Cubic ZrIr4Ga from first principles

This crystal was built from ZrIr4In (F-43m; itself made from TmNi4In by substitution) by replacing In by Ga.

How was it computed?
We optimised the atoms and lattice with plane-wave LDA in GPAW, keeping the symmetry. For comparison we relaxed it with the machine-learned potential PET-OMat-S.

Computing times, on virtual CPUs of a shared server
Method | k-points | One run
LDA (GPAW) | 9×9×9 | 81 s on 2 CPUs
r2SCAN (VASP) | 9×9×9 | not given
PET-OMat-S | n/a | under 1 s on 1 CPU
One run is the wall time to compute the 6-atom cell from scratch, at fixed geometry with those k-points, plus any analysis of its bands, orbitals and charges, which differs between methods.

A machine-learned potential finds that this structure, once disturbed, distorts and gains at least 162 meV per atom. The density of states is a broadened average over interpolated bands, and can be 20% or more from the value at the Fermi level itself.

What does the calculation predict?
Formation energy (eV/atom): LDA gives −0.261, PET-OMat-S gives −0.290
Volume per atom (Å³): LDA gives 15.76, PET-OMat-S gives 16.76
Bulk modulus (GPa): PET-OMat-S gives 220
Density of states at E_F (states/eV per atom): LDA gives 0.97

It has no band gap in LDA, and the states at the Fermi level are mainly Ir d.

What is known of its stability?
At 0 K, PET-OMat-S finds it unstable, with imaginary vibration at the zone centre (down to 104i cm⁻¹).

Where are the atoms?
{"space_group": "F-43m (No. 216)", "abc_angstrom": [7.232, 7.232, 7.232], "angles": [90, 90, 90], "sites": [["Zr", "4a", 0, 0, 0], ["Ga", "4d", 0.25, 0.25, 0.75], ["Ir", "16e", 0.1244, 0.1244, 0.3756]]}